ZrCo2Sb2 (P-3m1)

ZrCo2Sb2 was derived from ZrCo2P2 (P-3m1) by replacing P by Sb.

VASP relaxed the cell in r2SCAN, with PBE PAW potentials (Co, Zr_sv, Sb), a 450 eV cutoff, Gaussian smearing of 0.1 eV. That geometry also served for RPA@r2SCAN (VASP). A copy was also relaxed with PBEsol (VASP).

Computing times, on virtual CPUs of a shared Intel Xeon server
Method | k-points | One run
r2SCAN (VASP) | 11×11×6 | not given
r2SCAN (GPAW) | 11×11×6 | 4.5 min on 8 CPUs
PBEsol (VASP) | 11×11×6 | not given
revTPSS (VASP) | 11×11×6 | not given
MGGAC (VASP) | 11×11×6 | not given
RPA@r2SCAN (VASP) | n/a | not given
PBEsol+DMFT (w2dynamics) | 12×12×8 | not given
One run is the wall time to compute the 5-atom cell from scratch, at fixed geometry with those k-points, plus any analysis of its bands, orbitals and charges, which differs between methods. The RPA's time for a cell covers about twenty starts of its program, on the primitive cell and several k-meshes, which count as one run. DMFT's k-points and times are for primitive cells, which can have fewer atoms, and one run covers its bands and all the iterations of its loop.

The cell's proportions changed by 27% as it relaxed. A machine-learned potential finds that this structure, once disturbed, distorts and gains at least 43 meV per atom. The properties listed below are for a state with no moment on Co. The RPA's numerical error is about 5 meV per atom in a crystal with a clear gap and 15 in one without, or at times three times that, so it doesn't resolve smaller differences. Its formation energies count from magnetic elements whose own energies can be 0.1 to 0.2 eV per atom off. The density of states is a broadened average over interpolated bands, and can be 20% or more from the value at the Fermi level itself.

The crystal is trigonal (P-3m1). Its primitive cell in fractional coordinates:
a, b, c = 4.322, 4.322, 5.634 Å; α, β, γ = 90°, 90°, 120°
Sb 0.3333 0.6667 0.6967
Sb 0.6667 0.3333 0.3033
Co 0.3333 0.6667 0.2266
Co 0.6667 0.3333 0.7734
Zr 0 0 0

At 0 K, the machine-learned potential MACE-MPA-0 finds it unstable, with imaginary vibration in a supercell of 40 atoms (down to 72i cm⁻¹).

Property | r2SCAN | PBEsol | RPA@r2SCAN
Formation energy (eV/atom) | −0.195 | −0.298 | −0.248
Volume per atom (Å³) | 18.22 | 17.82 | n/a
Density of states at E_F (states/eV per atom) | 0.70 | 0.77 | n/a

It has no band gap in r2SCAN, and the states at the Fermi level are mainly Co d. The hybrid HSE06 in the program VASP has no result, as it failed a test of convergence. The hybrid HSEsol in the program VASP has no result, as it failed a test of convergence. Dynamical mean-field theory (PBEsol+DMFT in w2dynamics; U = 7.3 eV and J = 0.88 eV on Co d; a static U of 2 eV on Sb p) describes the paramagnet at 600 K. Such results depend on U and J, and some true Mott insulators stay metals. The paramagnet is a Fermi liquid. It has a mass enhancement of 1.4 and no large unscreened d moment.